Relaxed structures: Ba2SrCl6

Films of Ba2SrCl6 were cut with (100) or (110) faces. Each has the bulk's composition, and bare surfaces. Indices refer to the conventional cell of the ordered crystal (Immm). On the cubic axes of the simpler crystal in which Sr and Ba aren't told apart, (100) is of the type {110} and (110) is of the type {111}. The in-plane lattice was held at the bulk's, and all atoms relaxed.

Ba2SrCl6 (Immm), relaxed in r2SCAN+SOC:
{"group": "Immm", "cell": {"a": 5.115, "b": 7.24, "c": 15.293}, "sites": [["Ba", "4i", 0, 0, 0.3348], ["Cl", "4h", 0, 0.2618, 0.5], ["Cl", "8l", 0, 0.2442, 0.1622], ["Sr", "2a", 0, 0, 0]]}

The (100) surface of Ba2SrCl6 (Immm), 10.1 Å film, relaxed in HSE06:
36
Lattice="15.3105 0 0 0 7.246 0 0 0 20.5609" pbc="T T F"
Cl 0 1.843 6.389
Cl 5.249 1.905 6.388
Cl 10.061 1.905 6.388
Cl 5.249 5.341 6.388
Cl 10.061 5.341 6.388
Cl 0 5.403 6.389
Ba 2.597 3.623 6.638
Ba 12.714 3.623 6.638
Sr 7.655 3.623 6.864
Sr 0 0 8.753
Ba 5.137 0 8.847
Ba 10.174 0 8.847
Cl 2.518 1.761 9.012
Cl 12.793 1.761 9.012
Cl 2.518 5.485 9.012
Cl 12.793 5.485 9.012
Cl 7.655 1.868 9.167
Cl 7.655 5.378 9.167
Cl 0 1.755 11.394
Cl 0 5.491 11.394
Cl 5.138 1.862 11.548
Cl 10.173 1.862 11.548
Cl 5.138 5.384 11.548
Cl 10.173 5.384 11.548
Ba 2.518 3.623 11.714
Ba 12.792 3.623 11.714
Sr 7.655 3.623 11.807
Sr 0 0 13.697
Ba 5.058 0 13.922
Ba 10.252 0 13.922
Cl 2.406 1.718 14.173
Cl 12.905 1.718 14.173
Cl 7.655 1.78 14.172
Cl 2.406 5.528 14.173
Cl 7.655 5.466 14.172
Cl 12.905 5.528 14.173

The (100) surface of Ba2SrCl6 (Immm), 10.1 Å film, relaxed in PBEsol:
36
Lattice="15.0754 0 0 0 7.1346 0 0 0 20.5609" pbc="T T F"
Cl 0 1.811 6.45
Cl 5.164 1.869 6.445
Cl 9.911 1.869 6.445
Cl 0 5.324 6.45
Cl 5.164 5.265 6.445
Cl 9.911 5.265 6.445
Ba 2.556 3.567 6.692
Ba 12.52 3.567 6.692
Sr 7.538 3.567 6.91
Sr 0 0 8.787
Ba 5.056 0 8.875
Ba 10.019 0 8.875
Cl 2.478 1.735 9.041
Cl 12.598 1.735 9.041
Cl 2.478 5.399 9.041
Cl 12.598 5.399 9.041
Cl 7.538 1.84 9.189
Cl 7.538 5.295 9.189
Cl 0 1.728 11.372
Cl 0 5.407 11.372
Cl 5.06 1.832 11.52
Cl 10.015 1.832 11.52
Cl 5.06 5.303 11.52
Cl 10.015 5.303 11.52
Ba 2.482 3.567 11.685
Ba 12.594 3.567 11.685
Sr 7.538 3.567 11.774
Sr 0 0 13.651
Ba 4.982 0 13.869
Ba 10.094 0 13.869
Cl 2.374 1.698 14.115
Cl 12.702 1.698 14.115
Cl 7.538 1.757 14.111
Cl 2.374 5.436 14.115
Cl 7.538 5.378 14.111
Cl 12.702 5.436 14.115

The (100) surface of Ba2SrCl6 (Immm), 10.1 Å film, relaxed in r2SCAN:
36
Lattice="15.2874 0 0 0 7.2457 0 0 0 20.5609" pbc="T T F"
Cl 0 1.837 6.398
Cl 5.247 1.899 6.393
Cl 10.04 1.899 6.393
Cl 5.247 5.347 6.393
Cl 10.04 5.347 6.393
Cl 0 5.409 6.398
Ba 2.596 3.623 6.629
Ba 12.692 3.623 6.629
Sr 7.644 3.623 6.865
Sr 0 0 8.77
Ba 5.129 0 8.864
Ba 10.158 0 8.864
Cl 2.513 1.762 9.015
Cl 12.774 1.762 9.015
Cl 2.513 5.483 9.015
Cl 12.774 5.483 9.015
Cl 7.644 1.873 9.176
Cl 7.644 5.373 9.176
Cl 0 1.75 11.384
Cl 0 5.496 11.384
Cl 5.13 1.861 11.546
Cl 10.157 1.861 11.546
Cl 5.13 5.385 11.546
Cl 10.157 5.385 11.546
Ba 2.515 3.623 11.697
Ba 12.773 3.623 11.697
Sr 7.644 3.623 11.791
Sr 0 0 13.696
Ba 5.048 0 13.932
Ba 10.239 0 13.932
Cl 2.396 1.724 14.168
Cl 12.891 1.724 14.168
Cl 7.644 1.786 14.163
Cl 2.396 5.522 14.168
Cl 7.644 5.46 14.163
Cl 12.891 5.522 14.168

The (100) surface of Ba2SrCl6 (Immm), 10.1 Å film, relaxed in r2SCAN+SOC:
36
Lattice="15.2924 0 0 0 7.24 0 0 0 20.5609" pbc="T T F"
Cl 0 1.835 6.398
Cl 5.249 1.897 6.393
Cl 10.043 1.897 6.393
Cl 5.249 5.343 6.393
Cl 10.043 5.343 6.393
Cl 0 5.404 6.398
Ba 2.597 3.62 6.628
Ba 12.696 3.62 6.628
Sr 7.646 3.62 6.865
Sr 0 0 8.769
Ba 5.131 0 8.864
Ba 10.162 0 8.864
Cl 2.514 1.761 9.014
Cl 12.778 1.761 9.014
Cl 2.514 5.479 9.014
Cl 12.778 5.479 9.014
Cl 7.646 1.871 9.177
Cl 7.646 5.369 9.177
Cl 0 1.749 11.384
Cl 0 5.491 11.384
Cl 5.132 1.859 11.546
Cl 10.16 1.859 11.546
Cl 5.132 5.381 11.546
Cl 10.16 5.381 11.546
Ba 2.515 3.62 11.697
Ba 12.777 3.62 11.697
Sr 7.646 3.62 11.792
Sr 0 0 13.696
Ba 5.049 0 13.933
Ba 10.243 0 13.933
Cl 2.397 1.723 14.168
Cl 12.895 1.723 14.168
Cl 7.646 1.785 14.163
Cl 2.397 5.517 14.168
Cl 7.646 5.455 14.163
Cl 12.895 5.517 14.168

The (110) surface of Ba2SrCl6 (Immm), 8.2 Å film, relaxed in HSE06:
18
Lattice="8.8479 0.0006 0 -4.3992 7.6768 0 0 0 19.2697" pbc="T T F"
Cl 4.364 2.678 6.472
Cl 0.154 5.118 6.472
Cl 4.389 7.574 6.468
Ba 2.952 0.005 7.528
Ba -1.463 2.564 7.528
Sr 2.969 5.124 7.653
Cl 1.506 2.599 8.638
Cl 5.878 5.126 8.612
Cl 1.524 7.649 8.612
Cl 2.948 5.087 10.632
Cl 2.93 0.037 10.657
Cl -1.425 2.56 10.657
Sr 1.485 2.562 11.617
Ba 5.901 0.004 11.742
Ba -2.931 5.122 11.742
Cl 0.065 0.112 12.802
Cl 4.3 2.568 12.798
Cl 0.09 5.008 12.798

The (110) surface of Ba2SrCl6 (Immm), 8.2 Å film, relaxed in PBEsol:
18
Lattice="8.7117 0 0 -4.332 7.5583 0 0 0 19.2697" pbc="T T F"
Cl 4.3 2.634 6.528
Cl 0.147 5.04 6.528
Cl 4.321 7.457 6.525
Ba 2.907 0.004 7.561
Ba -1.442 2.524 7.561
Sr 2.923 5.045 7.687
Cl 1.484 2.56 8.648
Cl 5.787 5.046 8.632
Cl 1.501 7.53 8.632
Cl 2.884 0.037 10.638
Cl -1.402 2.521 10.638
Cl 2.901 5.007 10.622
Sr 1.462 2.522 11.583
Ba 5.81 0.004 11.709
Ba -2.885 5.043 11.709
Cl 0.064 0.11 12.745
Cl 4.238 2.527 12.742
Cl 0.085 4.933 12.742

The (110) surface of Ba2SrCl6 (Immm), 8.2 Å film, relaxed in r2SCAN:
18
Lattice="8.8367 0.0042 0 -4.3905 7.6688 0 0 0 19.2697" pbc="T T F"
Cl 4.357 2.683 6.476
Cl 0.161 5.115 6.476
Cl 4.383 7.564 6.471
Ba 2.949 0.006 7.525
Ba -1.461 2.561 7.525
Sr 2.968 5.122 7.66
Cl 1.507 2.6 8.636
Cl 5.872 5.125 8.615
Cl 1.527 7.643 8.615
Cl 2.945 5.082 10.634
Cl 2.925 0.039 10.655
Cl -1.421 2.557 10.655
Sr 1.483 2.56 11.61
Ba 5.893 0.007 11.745
Ba -2.924 5.116 11.745
Cl 0.068 0.118 12.798
Cl 4.29 2.567 12.794
Cl 0.094 4.998 12.794

The (110) surface of Ba2SrCl6 (Immm), 8.2 Å film, relaxed in r2SCAN+SOC:
18
Lattice="8.838 0.0014 0 -4.3936 7.6685 0 0 0 19.2697" pbc="T T F"
Cl 4.357 2.681 6.475
Cl 0.159 5.113 6.475
Cl 4.381 7.56 6.471
Ba 2.949 0.005 7.524
Ba -1.462 2.561 7.524
Sr 2.967 5.12 7.66
Cl 1.506 2.598 8.636
Cl 5.871 5.121 8.615
Cl 1.524 7.64 8.615
Cl 2.944 5.08 10.634
Cl 2.926 0.039 10.654
Cl -1.421 2.557 10.654
Sr 1.483 2.559 11.61
Ba 5.894 0.005 11.745
Ba -2.926 5.116 11.745
Cl 0.069 0.118 12.799
Cl 4.29 2.566 12.794
Cl 0.093 4.998 12.794
